Relaxed structures: Sb2IrCoO6

In Sb2IrCoO6, every Ir atom was replaced by Ru or Rh. Each began in the structure of Sb2IrCoO6, and the atoms and the lattice relaxed within its symmetry.

Sb2IrCoO6 (P4mm), spin-polarized, unstable to distortion according to a learned potential, relaxed in rev-vdW-DF2 (VASP):
{"group": "P4mm", "cell": {"a": 3.877, "c": 8.003}, "sites": [["Co", "1b", 0.5, 0.5, 0.8185], ["Ir", "1b", 0.5, 0.5, 0.3161], ["O", "1b", 0.5, 0.5, 0.0665], ["O", "1b", 0.5, 0.5, 0.578], ["O", "2c", 0, 0.5, 0.3701], ["O", "2c", 0, 0.5, 0.847], ["Sb", "1a", 0, 0, 0.5358], ["Sb", "1a", 0, 0, 0.9945]]}
